MgSnZn4O6 (C2/m)

The starting structure is that of MgZn2O3 (P-3m1), with 1/2 of the Mg replaced by Sn in one ordered arrangement.

Method
The geometry is from PBEsol (VASP, 520 eV cutoff) under symmetry constraints. Values from the machine-learned potential MACE-MPA-0 follow a separate relaxation.

Computing times, on virtual CPUs of a shared server
Method | k-points | One run
PBEsol (VASP) | 10×6×10 | 5.3 min on 16 CPUs
MACE-MPA-0 | n/a | 1.4 s on 1 CPU
One run is the wall time to compute the 12-atom cell from scratch, at fixed geometry with those k-points, plus any analysis of its bands, orbitals and charges, which differs between methods.

A machine-learned potential finds that this structure, once disturbed, distorts and gains at least 95 meV per atom.

Structure
The crystal is monoclinic (C2/m). Its primitive cell in POSCAR format:
MgSnZn4O6
1.0
0 3.0305 0
-2.0809 0 5.397
8.1818 -1.5152 -0.4067
O Mg Zn Sn
6 1 4 1
Direct
0.0916 0.8304 0.1832
0.9084 0.1696 0.8168
0.2573 0.2702 0.5147
0.5864 0.2494 0.1727
0.4136 0.7506 0.8273
0.7427 0.7298 0.4853
0 0 0
0.3273 0.9829 0.6546
0.6727 0.0171 0.3454
0.8295 0.5286 0.6589
0.1705 0.4714 0.3411
0.5 0.5 0

Mg has 6 O at 2.10 to 2.17 Å; Sn has 6 O at 2.40 to 2.42 Å.

Stability
At 0 K, MACE-MPA-0 finds it unstable, with imaginary vibration at the zone centre (down to 116i cm⁻¹).

Properties
Band gap (eV): PBEsol gives 0.22
Formation energy (eV/atom): PBEsol gives −1.453, MACE-MPA-0 gives −1.501
Volume per atom (Å³): PBEsol gives 10.94, MACE-MPA-0 gives 11.45
Bulk modulus (GPa): MACE-MPA-0 gives 107